Relaxed structures: MgZr2In

Superlattices of MgZr2In and MgHf2In were built with (110) interfaces. Each has n planes of Zr and then n of Hf, and n was varied. Each stands free: its atoms and lattice relaxed, so the two kinds of layer share one in-plane lattice. The two pure crystals are given unstrained, in the same structure.

MgZr2In (P4/mmm), relaxed in r2SCAN:
{"group": "P4/mmm", "cell": {"a": 4.428, "c": 4.451}, "sites": [["In", "1c", 0.5, 0.5, 0], ["Mg", "1a", 0, 0, 0], ["Zr", "2e", 0, 0.5, 0.5]]}

MgZr2In (P4/mmm), relaxed in PBEsol:
{"group": "P4/mmm", "cell": {"a": 4.373, "c": 4.418}, "sites": [["In", "1c", 0.5, 0.5, 0], ["Mg", "1a", 0, 0, 0], ["Zr", "2e", 0, 0.5, 0.5]]}

MgZr2In (P4/mmm), relaxed in HSE06:
{"group": "P4/mmm", "cell": {"a": 4.432, "c": 4.432}, "sites": [["In", "1c", 0.5, 0.5, 0], ["Mg", "1a", 0, 0, 0], ["Zr", "2e", 0, 0.5, 0.5]]}

MgZr2In (P4/mmm), relaxed in HISS:
{"group": "P4/mmm", "cell": {"a": 4.442, "c": 4.417}, "sites": [["In", "1c", 0.5, 0.5, 0], ["Mg", "1a", 0, 0, 0], ["Zr", "2e", 0, 0.5, 0.5]]}

MgHfZrIn (Pmma), 1 + 1 superlattice, relaxed in PBEsol:
{"group": "Pmma", "cell": {"a": 6.135, "b": 4.463, "c": 6.108}, "sites": [["Hf", "2d", 0, 0.5, 0.5], ["In", "2e", 0.25, 0, 0.7477], ["Mg", "2e", 0.25, 0, 0.2508], ["Zr", "2b", 0, 0.5, 0]]}

MgHfZrIn (Pmma), 1 + 1 superlattice, relaxed in HSE06:
{"group": "Pmma", "cell": {"a": 6.248, "b": 4.452, "c": 6.215}, "sites": [["Hf", "2d", 0, 0.5, 0.5], ["In", "2e", 0.25, 0, 0.7478], ["Mg", "2e", 0.25, 0, 0.2506], ["Zr", "2b", 0, 0.5, 0]]}

MgHfZrIn (Pmma), 1 + 1 superlattice, relaxed in HISS:
{"group": "Pmma", "cell": {"a": 6.257, "b": 4.425, "c": 6.241}, "sites": [["Hf", "2d", 0, 0.5, 0.5], ["In", "2e", 0.25, 0, 0.7474], ["Mg", "2e", 0.25, 0, 0.251], ["Zr", "2b", 0, 0.5, 0]]}

MgHfZrIn (Pmmm), 2 + 2 superlattice, relaxed in PBEsol:
{"group": "Pmmm", "cell": {"a": 4.457, "b": 6.116, "c": 12.26}, "sites": [["Hf", "4v", 0.5, 0.2504, 0.124], ["In", "1a", 0, 0, 0], ["In", "1c", 0, 0, 0.5], ["In", "2r", 0, 0.5, 0.2479], ["Mg", "1e", 0, 0.5, 0], ["Mg", "1g", 0, 0.5, 0.5], ["Mg", "2q", 0, 0, 0.2484], ["Zr", "4v", 0.5, 0.2496, 0.374]]}

MgHfZrIn (Pmmm), 2 + 2 superlattice, relaxed in HSE06:
{"group": "Pmmm", "cell": {"a": 4.456, "b": 6.245, "c": 12.414}, "sites": [["Hf", "4v", 0.5, 0.2502, 0.1243], ["In", "1a", 0, 0, 0], ["In", "1c", 0, 0, 0.5], ["In", "2r", 0, 0.5, 0.2484], ["Mg", "1e", 0, 0.5, 0], ["Mg", "1g", 0, 0.5, 0.5], ["Mg", "2q", 0, 0, 0.2486], ["Zr", "4v", 0.5, 0.2496, 0.3742]]}

MgHfZrIn (Pmmm), 2 + 2 superlattice, relaxed in HISS:
{"group": "Pmmm", "cell": {"a": 4.425, "b": 6.265, "c": 12.456}, "sites": [["Hf", "4v", 0.5, 0.2501, 0.124], ["In", "1a", 0, 0, 0], ["In", "1c", 0, 0, 0.5], ["In", "2r", 0, 0.5, 0.248], ["Mg", "1e", 0, 0.5, 0], ["Mg", "1g", 0, 0.5, 0.5], ["Mg", "2q", 0, 0, 0.2483], ["Zr", "4v", 0.5, 0.2497, 0.374]]}

MgHf2In (P4/mmm), relaxed in PBEsol:
{"group": "P4/mmm", "cell": {"a": 4.312, "c": 4.449}, "sites": [["Hf", "2e", 0, 0.5, 0.5], ["In", "1c", 0.5, 0.5, 0], ["Mg", "1a", 0, 0, 0]]}

MgHf2In (P4/mmm), relaxed in HSE06:
{"group": "P4/mmm", "cell": {"a": 4.382, "c": 4.463}, "sites": [["Hf", "2e", 0, 0.5, 0.5], ["In", "1c", 0.5, 0.5, 0], ["Mg", "1a", 0, 0, 0]]}

MgHf2In (P4/mmm), relaxed in HISS:
{"group": "P4/mmm", "cell": {"a": 4.393, "c": 4.432}, "sites": [["Hf", "2e", 0, 0.5, 0.5], ["In", "1c", 0.5, 0.5, 0], ["Mg", "1a", 0, 0, 0]]}
